Relaxed structures: MnPtCu2

In MnPtCu2, every Pt atom was replaced by Ni or Ir. Each began in the structure of MnPtCu2, and the atoms and the lattice relaxed within its symmetry.

MnPtCu2 (I4/mmm), spin-polarized, relaxed in HISS:
{"group": "I4/mmm", "cell": {"a": 3.786, "c": 7.703}, "sites": [["Cu", "4d", 0, 0.5, 0.25], ["Mn", "2a", 0, 0, 0], ["Pt", "2b", 0, 0, 0.5]]}

MnNiCu2 (I4/mmm), spin-polarized, relaxed in HSE06:
{"group": "I4/mmm", "cell": {"a": 3.636, "c": 7.677}, "sites": [["Cu", "4d", 0, 0.5, 0.25], ["Mn", "2a", 0, 0, 0], ["Ni", "2b", 0, 0, 0.5]]}

MnNiCu2 (I4/mmm), spin-polarized, relaxed in HISS:
{"group": "I4/mmm", "cell": {"a": 3.658, "c": 7.688}, "sites": [["Cu", "4d", 0, 0.5, 0.25], ["Mn", "2a", 0, 0, 0], ["Ni", "2b", 0, 0, 0.5]]}

MnIrCu2 (I4/mmm), spin-polarized, relaxed in PBEsol:
{"group": "I4/mmm", "cell": {"a": 3.618, "c": 7.605}, "sites": [["Cu", "4d", 0, 0.5, 0.25], ["Ir", "2b", 0, 0, 0.5], ["Mn", "2a", 0, 0, 0]]}

MnIrCu2 (I4/mmm), spin-polarized, relaxed in HSE06:
{"group": "I4/mmm", "cell": {"a": 3.765, "c": 7.541}, "sites": [["Cu", "4d", 0, 0.5, 0.25], ["Ir", "2b", 0, 0, 0.5], ["Mn", "2a", 0, 0, 0]]}

MnNiCu2 (I4/mmm), held on the lattice of MnPtCu2, spin-polarized, relaxed in r2SCAN:
{"group": "I4/mmm", "cell": {"a": 3.74, "c": 7.574}, "sites": [["Cu", "4d", 0, 0.5, 0.25], ["Mn", "2a", 0, 0, 0], ["Ni", "2b", 0, 0, 0.5]]}

MnNiCu2 (I4/mmm), held on the lattice of MnPtCu2, spin-polarized, relaxed in PBEsol:
{"group": "I4/mmm", "cell": {"a": 3.691, "c": 7.514}, "sites": [["Cu", "4d", 0, 0.5, 0.25], ["Mn", "2a", 0, 0, 0], ["Ni", "2b", 0, 0, 0.5]]}

MnNiCu2 (I4/mmm), held on the lattice of MnPtCu2, spin-polarized, relaxed in HSE06:
{"group": "I4/mmm", "cell": {"a": 3.778, "c": 7.698}, "sites": [["Cu", "4d", 0, 0.5, 0.25], ["Mn", "2a", 0, 0, 0], ["Ni", "2b", 0, 0, 0.5]]}

MnNiCu2 (I4/mmm), held on the lattice of MnPtCu2, spin-polarized, relaxed in HISS:
{"group": "I4/mmm", "cell": {"a": 3.786, "c": 7.703}, "sites": [["Cu", "4d", 0, 0.5, 0.25], ["Mn", "2a", 0, 0, 0], ["Ni", "2b", 0, 0, 0.5]]}
